Relaxed structures: TaWS2Se2

In TaWS2Se2, every Ta atom was replaced by V, Nb or Re. Each began in the structure of TaWS2Se2, and the atoms and the lattice relaxed within its symmetry.

TaWS2Se2 (P3m1), relaxed in LDA (SIESTA):
{"group": "P3m1", "cell": {"a": 3.266, "c": 12.141}, "sites": [["S", "1a", 0, 0, 0.3787], ["S", "1c", "2/3", "1/3", 0.8821], ["Se", "1a", 0, 0, 0.1147], ["Se", "1c", "2/3", "1/3", 0.6127], ["Ta", "1a", 0, 0, 0.7565], ["W", "1c", "2/3", "1/3", 0.2553]]}

VWS2Se2 (P3m1), spin-polarized, relaxed in PBE+D3(BJ) (VASP):
{"group": "P3m1", "cell": {"a": 3.215, "c": 12.186}, "sites": [["S", "1a", 0, 0, 0.3796], ["S", "1c", "2/3", "1/3", 0.8743], ["Se", "1a", 0, 0, 0.1121], ["Se", "1c", "2/3", "1/3", 0.6224], ["V", "1a", 0, 0, 0.758], ["W", "1c", "2/3", "1/3", 0.2535]]}

VWS2Se2 (P3m1), spin-polarized, relaxed in r2SCAN+rVV10 (VASP):
{"group": "P3m1", "cell": {"a": 3.242, "c": 12.639}, "sites": [["S", "1a", 0, 0, 0.374], ["S", "1c", "2/3", "1/3", 0.8698], ["Se", "1a", 0, 0, 0.1193], ["Se", "1c", "2/3", "1/3", 0.6267], ["V", "1a", 0, 0, 0.7567], ["W", "1c", "2/3", "1/3", 0.2535]]}

VWS2Se2 (P3m1), spin-polarized, relaxed in LDA (SIESTA) (doubtful):
{"group": "P3m1", "cell": {"a": 3.193, "c": 11.984}, "sites": [["S", "1a", 0, 0, 0.3822], ["S", "1c", "2/3", "1/3", 0.8747], ["Se", "1a", 0, 0, 0.1102], ["Se", "1c", "2/3", "1/3", 0.6201], ["V", "1a", 0, 0, 0.7577], ["W", "1c", "2/3", "1/3", 0.2551]]}

NbWS2Se2 (P3m1), relaxed in r2SCAN+rVV10 (VASP):
{"group": "P3m1", "cell": {"a": 3.32, "c": 12.669}, "sites": [["Nb", "1a", 0, 0, 0.7563], ["S", "1a", 0, 0, 0.3714], ["S", "1c", "2/3", "1/3", 0.8784], ["Se", "1a", 0, 0, 0.1218], ["Se", "1c", "2/3", "1/3", 0.6185], ["W", "1c", "2/3", "1/3", 0.2535]]}

NbWS2Se2 (P3m1), relaxed in LDA (SIESTA):
{"group": "P3m1", "cell": {"a": 3.27, "c": 12.15}, "sites": [["Nb", "1a", 0, 0, 0.7566], ["S", "1a", 0, 0, 0.3783], ["S", "1c", "2/3", "1/3", 0.8829], ["Se", "1a", 0, 0, 0.1148], ["Se", "1c", "2/3", "1/3", 0.6122], ["W", "1c", "2/3", "1/3", 0.2553]]}

ReWS2Se2 (P3m1), unstable to distortion according to a learned potential, relaxed in PBE+D3(BJ) (VASP):
{"group": "P3m1", "cell": {"a": 3.189, "c": 12.461}, "sites": [["Re", "1a", 0, 0, 0.7585], ["S", "1a", 0, 0, 0.3795], ["S", "1c", "2/3", "1/3", 0.8777], ["Se", "1a", 0, 0, 0.1157], ["Se", "1c", "2/3", "1/3", 0.6138], ["W", "1c", "2/3", "1/3", 0.2549]]}

ReWS2Se2 (P3m1), unstable to distortion according to a learned potential, relaxed in r2SCAN+rVV10 (VASP):
{"group": "P3m1", "cell": {"a": 3.234, "c": 12.682}, "sites": [["Re", "1a", 0, 0, 0.7567], ["S", "1a", 0, 0, 0.3754], ["S", "1c", "2/3", "1/3", 0.8719], ["Se", "1a", 0, 0, 0.1208], ["Se", "1c", "2/3", "1/3", 0.6204], ["W", "1c", "2/3", "1/3", 0.2548]]}

ReWS2Se2 (P3m1), unstable to distortion according to a learned potential, relaxed in LDA (SIESTA):
{"group": "P3m1", "cell": {"a": 3.171, "c": 12.298}, "sites": [["Re", "1a", 0, 0, 0.7601], ["S", "1a", 0, 0, 0.3802], ["S", "1c", "2/3", "1/3", 0.8798], ["Se", "1a", 0, 0, 0.1131], ["Se", "1c", "2/3", "1/3", 0.6118], ["W", "1c", "2/3", "1/3", 0.255]]}

VWS2Se2 (P3m1), held on the lattice of TaWS2Se2, spin-polarized, relaxed in PBE+D3(BJ) (VASP):
{"group": "P3m1", "cell": {"a": 3.29, "c": 12.355}, "sites": [["S", "1a", 0, 0, 0.3757], ["S", "1c", "2/3", "1/3", 0.8715], ["Se", "1a", 0, 0, 0.1157], ["Se", "1c", "2/3", "1/3", 0.6255], ["V", "1a", 0, 0, 0.7583], ["W", "1c", "2/3", "1/3", 0.2532]]}

VWS2Se2 (P3m1), held on the lattice of TaWS2Se2, spin-polarized, relaxed in r2SCAN+rVV10 (VASP):
{"group": "P3m1", "cell": {"a": 3.312, "c": 12.691}, "sites": [["S", "1a", 0, 0, 0.3718], ["S", "1c", "2/3", "1/3", 0.8679], ["Se", "1a", 0, 0, 0.1218], ["Se", "1c", "2/3", "1/3", 0.6283], ["V", "1a", 0, 0, 0.7566], ["W", "1c", "2/3", "1/3", 0.2536]]}

VWS2Se2 (P3m1), held on the lattice of TaWS2Se2, spin-polarized, relaxed in LDA (SIESTA):
{"group": "P3m1", "cell": {"a": 3.266, "c": 12.14}, "sites": [["S", "1a", 0, 0, 0.3784], ["S", "1c", "2/3", "1/3", 0.8716], ["Se", "1a", 0, 0, 0.1138], ["Se", "1c", "2/3", "1/3", 0.6231], ["V", "1a", 0, 0, 0.7582], ["W", "1c", "2/3", "1/3", 0.2549]]}
